Tetragonal Co3N2 from first principles

This crystal was modelled from Mn3N2 (I4/mmm) by replacing Mn by Co.

The geometry is from PBEsol (VASP, 520 eV cutoff) under symmetry constraints. Single-point runs followed with r2SCAN (GPAW) and OFR2 (VASP).

Computing times, on virtual CPUs of a shared Intel Xeon server
Method | k-points | One run
PBEsol (VASP) | 14×14×14 | not given
r2SCAN (GPAW) | 14×14×14 | 41 min on 8 CPUs
OFR2 (VASP) | 14×14×14 | not given
HSE06 (VASP) | 8×8×8 | not given
RPA@PBEsol (VASP) | n/a | not given
One run is the wall time to compute the 5-atom cell from scratch, at fixed geometry with those k-points, plus any analysis of its bands, orbitals and charges, which differs between methods. The RPA's time for a cell covers about twenty starts of its program, on the primitive cell and several k-meshes, which count as one run.

A machine-learned potential finds that this structure, once disturbed, distorts and gains at least 65 meV per atom. OFR2 is an orbital-free form of r2SCAN, made for metals, which takes the density's Laplacian in place of the kinetic energy density. The density of states is a broadened average over interpolated bands, and can be 20% or more from the value at the Fermi level itself. Bulk Co3N2 was computed with parallel spins. At its relaxed geometry under PBEsol, the lower of two antiparallel starts ends within 15 meV per magnetic atom, so the true order is left open.

The crystal is tetragonal (I4/mmm). Its primitive cell in JSON:
{"lattice_angstrom": [[0.0, -2.7401, 0.0], [-2.7401, 0.0, 0.0], [1.37, -1.37, -5.8086]], "species": ["N", "N", "Co", "Co", "Co"], "fractional": [[0.1531, 0.8469, 0.6938], [0.8469, 0.1531, 0.3062], [0.0, 0.0, 0.0], [0.3185, 0.6815, 0.3631], [0.6815, 0.3185, 0.6369]]}

Method | Formation energy (eV/atom) | Spin moment per atom (μB) | Volume per atom (Å³) | Density of states at E_F (states/eV per atom)
PBEsol | 0.104 | 0.14 | 8.72 | 0.82
r2SCAN | n/a | 0.18 | n/a | 0.17
OFR2 | n/a | 0.18 | n/a | 0.29

It has no band gap in PBEsol, and the states at the Fermi level are mainly Co d. The machine-learned potential MACE-MPA-0 has no result, as it relaxes the crystal to another structure. PBEsol+DMFT in the program w2dynamics has no result, as it moved more charge than its fixed density allows.

In PBEsol it is unstable against its elements. The RPA's numerical error is about 5 meV per atom in a crystal with a clear gap and 15 in one without (40 in a magnetic metal), or at times three times that, so it doesn't resolve smaller differences. Its formation energies count from magnetic elements whose own energies can be 0.1 to 0.2 eV per atom off. In RPA@PBEsol (VASP), at the PBEsol geometry and so with some strain energy, this crystal's formation energy from the elements is 0.404 eV/atom.